Relaxed structures: AgCu3O2

Films of AgCu3O2 with (0001) faces were cut to different thicknesses. Each has the bulk's composition, and bare surfaces. Indices refer to the conventional cell of the ordered crystal (R-3m). The in-plane lattice was held at the bulk's, and all atoms relaxed.

AgCu3O2 (R-3m), relaxed in PBE (Quantum ESPRESSO):
{"group": "R-3m", "cell": {"a": 5.708, "c": 9.36}, "sites": [["Ag", "3a", 0, 0, 0], ["Cu", "9e", 0, 0.5, 0], ["O", "6c", 0, 0, 0.245]]}

The (0001) surface of AgCu3O2 (R-3m), 6.1 Å film, relaxed in PBE (Quantum ESPRESSO):
12
Lattice="5.708 0 0 -2.854 4.9433 0 0 0 17.6746" pbc="T T F"
O 0 0 6.298
Cu 0 1.628 7.119
Cu -1.444 4.129 7.119
Cu 1.444 4.129 7.119
Ag 2.854 1.648 7.36
O 0 3.296 7.904
O 2.854 1.648 9.77
Ag 0 3.296 10.314
Cu 1.41 0.814 10.556
Cu 4.298 0.814 10.556
Cu 2.854 3.316 10.556
O 0 0 11.376

The (0001) surface of AgCu3O2 (R-3m), 9.2 Å film, relaxed in PBE (Quantum ESPRESSO):
18
Lattice="5.708 0 0 -2.854 4.9433 0 0 0 20.7438" pbc="T T F"
O 0 0 6.317
Cu 0 1.629 7.142
Cu -1.443 4.129 7.142
Cu 1.443 4.129 7.142
Ag 2.854 1.648 7.191
O 0 3.296 7.942
O 2.854 1.648 9.564
Cu 1.427 0.824 10.372
Cu 4.281 0.824 10.372
Ag 0 3.296 10.372
Cu 2.854 3.296 10.372
O 0 0 11.18
O 0 3.296 12.802
Ag 0 0 13.553
Cu 2.854 0.018 13.602
Cu 1.443 2.462 13.602
Cu 4.265 2.462 13.602
O 2.854 1.648 14.427

The (0001) surface of AgCu3O2 (R-3m), 12.3 Å film, relaxed in PBE (Quantum ESPRESSO):
24
Lattice="5.708 0 0 -2.854 4.9433 0 0 0 23.813" pbc="T T F"
O 0 0 6.248
Cu 0 1.627 7.074
Cu -1.445 4.13 7.074
Cu 1.445 4.13 7.074
Ag 2.854 1.648 7.209
O 0 3.296 7.869
O 2.854 1.648 9.582
Ag 0 3.296 10.23
Cu 1.43 0.826 10.412
Cu 4.278 0.826 10.412
Cu 2.854 3.292 10.412
O 0 0 11.229
O 0 3.296 12.584
Cu 2.854 0.004 13.401
Cu 1.43 2.47 13.401
Cu 4.278 2.47 13.401
Ag 0 0 13.583
O 2.854 1.648 14.231
O 0 0 15.944
Ag 2.854 1.648 16.604
Cu 0 1.669 16.739
Cu -1.409 4.109 16.739
Cu 1.409 4.109 16.739
O 0 3.296 17.565
